Tetragonal Ti7C3N4 from first principles

The starting structure is that of TiN (Fm-3m), with 3/7 of the N replaced by C in one ordered arrangement.

Structure relaxed by PBEsol in the program VASP. Relaxed separately: the machine-learned potential PET-OMat-S and r2SCAN (VASP).

Computing times, on virtual CPUs of a shared server
Method | k-points | One run
PBEsol (VASP) | 11×11×11 | 3.4 min on 12 CPUs
r2SCAN (VASP) | 11×11×11 | 2.7 min on 16 CPUs
PET-OMat-S | n/a | under 1 s on 1 CPU
One run is the wall time to compute the 14-atom cell from scratch, at fixed geometry with those k-points, plus any analysis of its bands, orbitals and charges, which differs between methods.

The density of states is a broadened average over interpolated bands, and can be 20% or more from the value at the Fermi level itself. The formation energy's elemental references include diamond-cubic C.

The crystal is tetragonal, I4mm (No. 107), with a = 2.999 Å, c = 29.742 Å. Its sites are C 2a (0, 0, 0.2139), 2a (0, 0, 0.3566), 2a (0, 0, 0.9295); N 2a (0, 0, 0.0714), 2a (0, 0, 0.6424), 2a (0, 0, 0.7852), 2a (0, 0, 0.5011); Ti 2a (0, 0, 0.9998), 2a (0, 0, 0.5720), 2a (0, 0, 0.1428), 2a (0, 0, 0.7135), 2a (0, 0, 0.2856), 2a (0, 0, 0.8572), 2a (0, 0, 0.4291).

Property | PBEsol | PET-OMat-S | r2SCAN
Formation energy (eV/atom) | −1.532 | −1.417 | n/a
Volume per atom (Å³) | 9.55 | 9.86 | 9.79
Bulk modulus (GPa) | n/a | 256 | n/a
Density of states within 0.4 eV of E_F (states/eV per atom) | 0.32 | n/a | 0.31

It has no band gap in PBEsol, and the states at the Fermi level are mainly Ti d.

At 0 K, PET-OMat-S finds no imaginary vibration in a supercell of 56 atoms.